MnCuNi2Al4 (P4/mmm)

This crystal was built from FeNiAl2 (P4/mmm) by replacing Fe by Mn, then replacing 50% of the Mn by Co in an ordered pattern, then replacing Co by Cu.

Our DFT code relaxed the cell in PBEsol, with our DFT code's soft PAW datasets, plane waves to 420 eV, Gaussian smearing of 0.1 eV. That geometry also served for the hybrid HSE06 (our DFT code). A copy was also relaxed with the machine-learned potential MACE-MPA-0 and r2SCAN (VASP).

Computing times, on virtual CPUs of a shared AMD EPYC server
Method | k-points | One run
PBEsol (our DFT code) | 9×9×7 | 47 s on 1 CPU
r2SCAN (VASP) | 9×9×7 | not given
HISS (our DFT code) | 7×7×6 | 44 s on 8 CPUs
HSE06 (our DFT code) | 7×7×6 | 40 s on 8 CPUs
MACE-MPA-0 | n/a | under 1 s on 1 CPU
PBEsol+DMFT (w2dynamics) | 12×12×8 | not given
One run is the wall time to compute the 8-atom cell from scratch, at fixed geometry with those k-points, plus any analysis of its bands, orbitals and charges, which differs between methods. DMFT's k-points and times are for primitive cells, which can have fewer atoms, and one run covers its bands and all the iterations of its loop.

The formation energy's elemental references include antiferromagnetic fcc Mn. HSE06 tends to make a metal's bands too wide and its moments too large, so a GGA is often nearer to measurement. The density of states is a broadened average over interpolated bands, and can be 20% or more from the value at the Fermi level itself. The spins were started parallel, and another order may lie lower.

{"space_group": "P4/mmm (No. 123)", "abc_angstrom": [3.996, 3.996, 6.152], "angles": [90, 90, 90], "sites": [["Al", "4i", 0, 0.5, 0.2371], ["Cu", "1b", 0, 0, 0.5], ["Mn", "1d", 0.5, 0.5, 0.5], ["Ni", "1a", 0, 0, 0], ["Ni", "1c", 0.5, 0.5, 0]]}

Property | PBEsol | HSE06 | MACE-MPA-0 | r2SCAN
Formation energy (eV/atom) | −0.439 | n/a | −0.443 | −0.477
Spin moment per atom (μB) | 0.30 | 0.39 | n/a | 0.36
Volume per atom (Å³) | 12.28 | n/a | 12.56 | 12.49
Bulk modulus (GPa) | 147 | n/a | 124 | n/a
Density of states at E_F (states/eV per atom) | 0.42 | 0.25 | n/a | 0.32
Shear modulus (GPa) | 73 | n/a | 57 | n/a
Debye temperature from elasticity (K) | 508 | n/a | 455 | n/a
Highest phonon at Γ (cm⁻¹) | 359 | n/a | 332 | n/a

It has no band gap in PBEsol. It has none in HISS or HSE06 either. r2SCAN-L in the program VASP has no result, as it failed a test of convergence. Dynamical mean-field theory (PBEsol+DMFT in w2dynamics; U = 6 eV and J = 0.76 eV on Mn d; U = 8.5 eV and J = 0.93 eV on Ni d) describes the paramagnet at 600 K. Such results depend on U and J. The paramagnet is a bad metal, in which d electrons of Mn scatter too strongly to form quasiparticles, so it has no mass enhancement. It has unscreened d moments of up to 2.1 μB.

At 0 K, PBEsol finds no imaginary vibration at the zone centre.